Crystal record: RbYbS2 (P63/mmc)

This crystal was modelled from CsYbS2 (P63/mmc) by replacing Cs by Rb.

Method
VASP relaxed the cell in HSE06, with PBE PAW potentials (S, Rb_sv, Yb_3), a 450 eV cutoff, Gaussian smearing of 0.02 eV, 25% exact exchange screened at 0.2 1/Å, and energies, forces and stresses corrected to twice the k-points along each axis by r2SCAN's change. A copy was also relaxed with r2SCAN (VASP).

Computing times, on virtual CPUs of a shared Intel Xeon server
Method | k-points | One run
HSE06 (VASP) | 3×3×1 | 5 min on 1 CPU
r2SCAN (VASP) | 7×7×2 | 2.6 min on 1 CPU
MS2 (VASP) | 7×7×2 | 3.8 min on 2 CPUs
SCAN+rVV10 (VASP) | 7×7×2 | 3.6 min on 2 CPUs
DD-PBE0 (VASP) | 4×4×1 | 2.8 min on 2 CPUs
One run is the wall time to compute the 8-atom cell from scratch, at fixed geometry with those k-points, plus any analysis of its bands, orbitals and charges, which differs between methods. One run of DD-PBE0 (VASP) leaves out the run for its permittivity. Semilocal runs correct the energies, forces and stresses of HSE06 (VASP) for a coarse k-mesh, and a single run's time leaves them out.

The formation energy's elemental references include the S8 molecule. HSE06: The 4f electrons are frozen in the core as in Yb3+, so there are no 4f levels or moments. r2SCAN: The 4f electrons are frozen in the core as in Yb3+, so there are no 4f levels or moments. The HSE06 k-mesh is coarse, which can put its gap about 0.1 eV off.

Structure
The crystal is hexagonal (P63/mmc). Its primitive cell in fractional coordinates:
a, b, c = 3.981, 3.981, 15.276 Å; α, β, γ = 90°, 90°, 120°
S 0.3333 0.6667 0.5945
S 0.6667 0.3333 0.4055
S 0.6667 0.3333 0.0945
S 0.3333 0.6667 0.9055
Rb 0.3333 0.6667 0.25
Rb 0.6667 0.3333 0.75
Yb 0 0 0
Yb 0 0 0.5

Properties
Band gap (eV): HSE06 gives 3.36, r2SCAN gives 2.80
Formation energy (eV/atom): r2SCAN gives −2.168
Volume per atom (Å³): HSE06 gives 26.21, r2SCAN gives 26.22
Bulk modulus (GPa): HSE06 gives 48, r2SCAN gives 49

In HSE06 the valence edge is mainly S p. In ABINIT, PBEsol gives a band gap of 0.00 eV (while in VASP it gives 2.22 eV) and a formation energy of −1.574 eV/atom (while in VASP it gives −1.901 eV/atom). All-electron LDA in the program FLEUR disagrees on the band gap, giving 0.00 eV. The machine-learned potential MACE-MPA-0 disagrees on the volume per atom, giving 29.65 Å³.

Experiment
A sample of this composition has been made, with a cell that fits R-3m (quoted by Havlák et al., 2015).

Stability
At 0 K, PBEsol in the program VASP finds no imaginary vibration at the zone centre, though the machine-learned potential MACE-MPA-0 finds almost no stiffness against one strain.